Relaxed structures: SrPdF6

In SrPdF6, one F atom in 24 was replaced by O, S or Cl. All runs used one cell of 32 atoms, in which the atoms and the lattice relaxed.

SrPdF6 (R-3m), relaxed in PBEsol:
{"group": "R-3m", "cell": {"a": 7.25, "c": 6.881}, "sites": [["F", "18h", 0.0969, 0.5484, 0.3418], ["Pd", "3b", 0, 0, 0.5], ["Sr", "3a", 0, 0, 0]]}

SrPdF6 (R-3m), relaxed in B3LYP:
{"group": "R-3m", "cell": {"a": 7.34, "c": 7.029}, "sites": [["F", "18h", 0.098, 0.549, 0.3373], ["Pd", "3b", 0, 0, 0.5], ["Sr", "3a", 0, 0, 0]]}

O substituting for F in SrPdF6 (R-3m), 1 in 24, spin-polarized, relaxed in PBEsol:
32
Lattice="-3.6231 -6.2754 0 3.6125 -6.2693 -0.0052 -0.01 -4.1778 9.1913" pbc="T T T"
Sr 3.595 -6.259 0.024
F 1.276 -4.921 0.034
F -1.293 -4.923 0.052
F -0.006 -2.695 0.052
Pd 0.004 -8.369 1.147
F 2.338 -5.533 2.222
F 1.305 -9.12 2.327
F -2.301 -5.551 2.257
Sr 0.056 -4.216 2.273
F 0.034 -1.507 2.257
F -1.265 -9.125 2.361
F 0.024 -6.893 2.361
Pd 0.035 -12.571 3.462
F 2.301 -9.696 4.539
F -0.015 -11.063 4.648
F -2.375 -9.668 4.555
Sr 0.021 -8.38 4.578
O -2.327 -7.024 4.612
F 2.327 -7.007 4.648
F -0.061 -5.66 4.555
Pd -0.032 -4.165 5.753
F -0.034 -9.834 6.821
F -1.318 -7.606 6.834
F 1.253 -7.605 6.821
F -0.036 -15.225 6.946
Sr -0.043 -12.526 6.901
F 2.298 -11.182 6.946
F -2.37 -11.182 6.96
Pd -0.028 -8.351 8.03
F -0.024 -14.024 9.125
F 1.264 -11.794 9.125
F -1.308 -11.796 9.153

O substituting for F in SrPdF6 (R-3m), 1 in 24, spin-polarized, relaxed in r2SCAN:
32
Lattice="-3.6096 -6.252 0 3.6282 -6.2627 -0.0017 0.0042 -4.1704 9.2512" pbc="T T T"
Sr 3.607 -6.251 0.029
F -1.293 -4.909 0.037
F 1.285 -4.91 0.026
F -0.005 -2.677 0.037
Pd 0.02 -8.347 1.161
F 2.342 -5.52 2.24
F 1.323 -9.1 2.339
F -2.289 -5.522 2.273
Sr 0.062 -4.204 2.292
F 0.028 -1.508 2.273
F -1.255 -9.1 2.371
F 0.034 -6.867 2.371
Pd 0.055 -12.536 3.476
F 2.341 -9.688 4.572
F -2.33 -9.643 4.603
Sr 0.07 -8.376 4.612
O -2.301 -7.007 4.626
F -0.033 -5.664 4.603
F 0.023 -11.032 4.671
F 2.347 -7.008 4.671
Pd -0.012 -4.161 5.792
F -0.006 -9.822 6.882
F -1.297 -7.587 6.89
F 1.284 -7.588 6.882
F 0.002 -15.181 6.978
Sr -0.019 -12.493 6.961
F -2.342 -11.152 7.005
F 2.319 -11.167 6.978
Pd -0.007 -8.332 8.084
F 0.01 -13.998 9.201
F -1.28 -11.765 9.229
F 1.299 -11.765 9.201

O substituting for F in SrPdF6 (R-3m), 1 in 24, spin-polarized, relaxed in B3LYP:
32
Lattice="-3.6583 -6.3364 0 3.6937 -6.3568 0.0016 0.0139 -4.2323 9.3986" pbc="T T T"
Sr 3.664 -6.339 0.038
F -1.296 -4.973 0.017
F 1.294 -4.972 0.006
F 0 -2.728 0.017
Pd 0.032 -8.467 1.182
F -2.328 -5.603 2.33
F 2.402 -5.611 2.279
Sr 0.095 -4.279 2.327
F 0.03 -1.518 2.33
F -1.254 -9.22 2.387
F 1.334 -9.219 2.369
F 0.041 -6.976 2.387
Pd 0.068 -12.712 3.53
F 0.043 -11.202 4.726
F -2.362 -9.793 4.695
F 2.405 -9.837 4.672
Sr 0.111 -8.513 4.686
O -2.347 -7.093 4.693
F 2.406 -7.109 4.726
F -0.017 -5.73 4.695
Pd -0.005 -4.221 5.885
F 0.007 -9.949 7.012
F -1.294 -7.702 7.027
F 1.303 -7.704 7.012
F 0.021 -15.411 7.071
Sr -0.013 -12.665 7.081
F -2.377 -11.3 7.097
F 2.382 -11.322 7.071
Pd 0.005 -8.451 8.214
F 0.035 -14.19 9.375
F -1.257 -11.947 9.388
F 1.332 -11.945 9.375

O substituting for F in SrPdF6 (R-3m), 1 in 24, spin-polarized, relaxed in HSE06:
32
Lattice="-3.6405 -6.3055 0 3.6722 -6.3238 0.0019 0.0131 -4.2112 9.2939" pbc="T T T"
Sr 3.643 -6.307 0.037
F -1.283 -4.945 0.017
F 1.283 -4.944 0.008
F 0 -2.722 0.017
Pd 0.027 -8.423 1.169
F 1.317 -9.168 2.343
F -2.327 -5.577 2.303
F 2.388 -5.582 2.258
Sr 0.09 -4.256 2.302
F 0.026 -1.501 2.303
F -1.247 -9.169 2.361
F 0.036 -6.947 2.361
Pd 0.061 -12.646 3.49
F 2.396 -9.791 4.62
F -2.356 -9.75 4.643
Sr 0.104 -8.467 4.636
O -2.342 -7.055 4.64
F -0.016 -5.695 4.643
F 0.041 -11.153 4.675
F 2.398 -7.07 4.675
Pd -0.005 -4.201 5.819
F 0.008 -9.895 6.936
F -1.278 -7.67 6.946
F 1.292 -7.67 6.936
F 0.019 -15.341 6.992
Sr -0.014 -12.603 7.001
F 2.374 -11.263 6.992
F -2.371 -11.242 7.017
Pd 0.006 -8.411 8.123
F 0.031 -14.111 9.271
F -1.25 -11.889 9.285
F 1.314 -11.888 9.271

S substituting for F in SrPdF6 (R-3m), 1 in 24, spin-polarized, relaxed in PBEsol:
32
Lattice="-3.6183 -6.2672 0 3.8616 -6.4076 -0.0202 0.0563 -4.2106 9.2076" pbc="T T T"
F -1.174 -7.678 0.01
Sr 3.701 -6.315 0.026
F -1.222 -4.954 0.047
F 0.061 -2.732 0.047
Pd 0.162 -8.45 1.142
F 2.506 -5.625 2.108
F -2.292 -5.543 2.229
Sr 0.313 -4.359 2.232
F 0.036 -1.511 2.229
F 1.501 -9.223 2.266
F -1.094 -9.207 2.373
F 0.19 -6.983 2.373
Pd 0.271 -12.691 3.408
F 2.715 -9.924 4.431
Sr 0.547 -8.672 4.509
F 0.209 -11.163 4.609
F -2.206 -9.773 4.628
F 2.536 -7.134 4.609
F 0.124 -5.738 4.628
S -2.109 -7.139 4.814
Pd 0.049 -4.206 5.781
F 0.092 -9.9 6.805
F 1.383 -7.664 6.805
F 0.191 -15.35 6.904
F 2.534 -11.292 6.904
F -1.255 -7.632 6.931
Sr -0.098 -12.478 6.987
F -2.357 -11.174 7.089
Pd 0.095 -8.411 8.035
F 0.189 -14.125 9.115
F 1.472 -11.903 9.115
F 1.437 -9.186 9.193

S substituting for F in SrPdF6 (R-3m), 1 in 24, spin-polarized, relaxed in r2SCAN:
32
Lattice="-3.6049 -6.2439 0 3.8528 -6.387 0.0117 0.0972 -4.2187 9.3107" pbc="T T T"
F -1.167 -7.651 0.049
F -1.232 -4.938 0.032
F 0.055 -2.708 0.032
Sr 3.722 -6.312 0.05
Pd 0.166 -8.421 1.19
F 2.49 -5.6 2.14
F -2.281 -5.509 2.243
F 0.025 -1.514 2.243
F 1.502 -9.192 2.326
Sr 0.273 -4.32 2.273
F -1.102 -9.174 2.409
F 0.184 -6.946 2.409
Pd 0.256 -12.636 3.442
F 2.746 -9.91 4.538
F 0.216 -11.113 4.643
Sr 0.539 -8.636 4.601
F 2.522 -7.118 4.643
F -2.141 -9.772 4.712
F 0.183 -5.748 4.712
S -2.118 -7.102 4.818
Pd 0.092 -4.216 5.858
F 0.147 -9.904 6.92
F 1.441 -7.663 6.92
F 0.235 -15.308 7.007
F 2.56 -11.281 7.007
F -1.188 -7.64 7.022
Sr -0.013 -12.481 7.116
F -2.299 -11.16 7.167
Pd 0.142 -8.407 8.139
F 0.243 -14.111 9.272
F 1.527 -11.886 9.272
F 1.472 -9.175 9.303

S substituting for F in SrPdF6 (R-3m), 1 in 24, spin-polarized, relaxed in B3LYP:
32
Lattice="-3.6234 -6.2759 0 4.1495 -6.5797 0.1164 0.3166 -4.3667 9.5495" pbc="T T T"
Sr -3.592 -6.294 0.06
F -1.073 -7.749 0.177
F 1.175 -4.862 0.219
Pd 0.287 -8.534 1.308
F 2.844 -5.826 2.18
F -2.208 -5.576 2.329
F 0.101 -1.576 2.329
F 1.623 -9.305 2.436
F -0.969 -9.308 2.537
F 0.329 -7.058 2.537
Sr 0.675 -4.573 2.601
Pd 0.573 -12.883 3.593
F 0.496 -11.314 4.748
F 2.8 -7.324 4.748
Sr 0.872 -8.871 4.822
F 3.182 -10.205 4.948
F -1.974 -9.931 4.899
S -2.124 -7.142 4.949
F 0.367 -5.877 4.899
Pd 0.306 -4.361 6.081
F -0.599 -8.022 6.801
F -2.026 -11.382 7.3
F 0.626 -10.24 7.294
F 1.935 -7.974 7.294
F 0.785 -15.699 7.359
F 3.118 -11.658 7.359
Sr 0.27 -12.708 7.467
Pd 0.415 -8.608 8.313
F -1.095 -9.274 9.265
F 0.237 -6.967 9.265
F 0.553 -14.368 9.627
F 1.849 -12.122 9.627

S substituting for F in SrPdF6 (R-3m), 1 in 24, spin-polarized, relaxed in HSE06:
32
Lattice="-3.5941 -6.2251 0 4.0973 -6.5157 0.0926 0.2799 -4.3117 9.4221" pbc="T T T"
Sr 0.49 -12.733 0.147
F -1.052 -7.693 0.142
F 1.226 -4.858 0.181
Pd 0.28 -8.462 1.275
F 2.78 -5.755 2.161
F -2.219 -5.52 2.296
F 0.077 -1.543 2.296
F 1.593 -9.22 2.407
F -0.98 -9.219 2.478
F 0.306 -6.992 2.478
Sr 0.592 -4.492 2.521
Pd 0.53 -12.756 3.531
F 0.464 -11.213 4.683
F 2.755 -7.245 4.683
F 3.119 -10.101 4.834
F -1.985 -9.84 4.815
Sr 0.786 -8.754 4.75
F 0.341 -5.811 4.815
S -2.119 -7.077 4.873
Pd 0.277 -4.31 5.983
F -0.662 -7.918 6.763
F 0.731 -15.549 7.228
F 3.05 -11.534 7.228
F -2.045 -11.269 7.196
F 0.577 -10.126 7.165
F 1.869 -7.887 7.165
Sr 0.243 -12.59 7.321
Pd 0.394 -8.528 8.208
F -1.07 -9.195 9.195
F 0.24 -6.926 9.195
F 0.525 -14.236 9.489
F 1.809 -12.013 9.489

Cl substituting for F in SrPdF6 (R-3m), 1 in 24, relaxed in PBEsol:
32
Lattice="-3.1371 -5.4335 0 5.4888 -6.7913 0.8036 1.8369 -4.6829 10.3359" pbc="T T T"
F 1.603 -9.676 0.649
F 2.907 -7.417 0.649
F 0.303 -7.42 0.715
F 1.464 -4.468 0.687
Pd 1.628 -8.184 1.858
F -1.178 -5.003 2.69
F 0.607 -1.911 2.69
F 1.695 -11.846 2.85
F 0.345 -8.952 3.047
F 2.954 -8.95 2.991
F 1.651 -6.69 3.047
Sr 1.078 -4.245 3.104
Pd 2.744 -12.452 4.388
F 2.515 -10.772 5.282
Sr 2.055 -8.431 5.267
F 4.312 -7.659 5.282
F 0.232 -3.756 5.385
F -0.293 -9.205 5.484
F 1.551 -6.011 5.484
Cl 4.023 -13.19 6.062
Pd 1.498 -4.487 6.628
F 1.669 -8.208 7.683
F 2.765 -5.219 7.843
F 3.819 -15.186 8.6
F 5.65 -12.015 8.6
F 2.824 -10.411 8.623
F 4.154 -8.107 8.623
Sr 3.231 -12.732 8.906
Pd 2.48 -8.677 9.353
F 0.809 -9.24 10.078
F 2.132 -6.948 10.078
Sr 7.187 -11.394 10.841
